VSn4Se10 (P-3m1)

The starting structure is that of SnSe2 (P-3m1), with 1/5 of the Sn replaced by V in one ordered arrangement.

Structure relaxed by rVV10 in our DFT code. Relaxed separately: r2SCAN+D3(BJ) (our DFT code).

Computing times, on virtual CPUs of a shared AMD EPYC server
Method | k-points | One run
rVV10 (our DFT code) | 9×9×1 | 40 s on 2 CPUs
r2SCAN+D3(BJ) (our DFT code) | 9×9×1 | 68 s on 2 CPUs
HSEsol (our DFT code) | 5×5×1 | 51 s on 6 CPUs
PBEsol+DMFT (w2dynamics) | 10×10×1 | not given
One run is the wall time to compute the 15-atom cell from scratch, at fixed geometry with those k-points, plus any analysis of its bands, orbitals and charges, which differs between methods. DMFT's k-points and times are for primitive cells, which can have fewer atoms, and one run covers its bands and all the iterations of its loop.

A machine-learned potential finds that this structure, once disturbed, distorts and gains at least 5 meV per atom. The density of states is a broadened average over interpolated bands, and can be 20% or more from the value at the Fermi level itself. The spins were started parallel, and another order may lie lower. The geometry comes from the rVV10 functional, which tends to make lattice constants too large, by up to about 3%.

The crystal is trigonal (P-3m1). Its primitive cell in POSCAR format:
VSn4Se10
1.0
3.8717 0 0
-1.9358 3.353 0
0 0 29.8724
V Se Sn
1 10 4
Direct
0 0 0.5
0.6667 0.3333 0.0485
0.3333 0.6667 0.9515
0.6667 0.3333 0.2542
0.3333 0.6667 0.1576
0.6667 0.3333 0.455
0.3333 0.6667 0.3634
0.6667 0.3333 0.6366
0.3333 0.6667 0.545
0.6667 0.3333 0.8424
0.3333 0.6667 0.7458
0 0 0.897
0 0 0.103
0 0 0.3088
0 0 0.6912

Property | Method and value
Formation energy (eV/atom) | rVV10 gives −0.332, r2SCAN+D3(BJ) gives −0.486
Spin moment per atom (μB) | rVV10 gives 0.08, r2SCAN+D3(BJ) gives 0.07
Volume per atom (Å³) | rVV10 gives 25.85, r2SCAN+D3(BJ) gives 25.13
Density of states within 0.4 eV of E_F (states/eV per atom) | rVV10 gives 0.33, r2SCAN+D3(BJ) gives 0.20

It has no band gap in rVV10, and the states at the Fermi level are mainly V d and Se p. The hybrid HSE06+D3(BJ) in our DFT code has no result, as its electronic state failed the program's own checks. The hybrid HSE06+D3(BJ) in the program VASP has no result, as it failed a test of convergence. Dynamical mean-field theory (PBEsol+DMFT in w2dynamics; U = 4.9 eV and J = 0.64 eV on V d; a static U of 3 eV on Se p) describes the paramagnet at 600 K. Such results depend on U and J, and some true Mott insulators stay metals. The paramagnet is a metal whose quasiparticles are damped, so its mass enhancement is rough. It has a mass enhancement of 2.8 and unscreened d moments of up to 1.6 μB.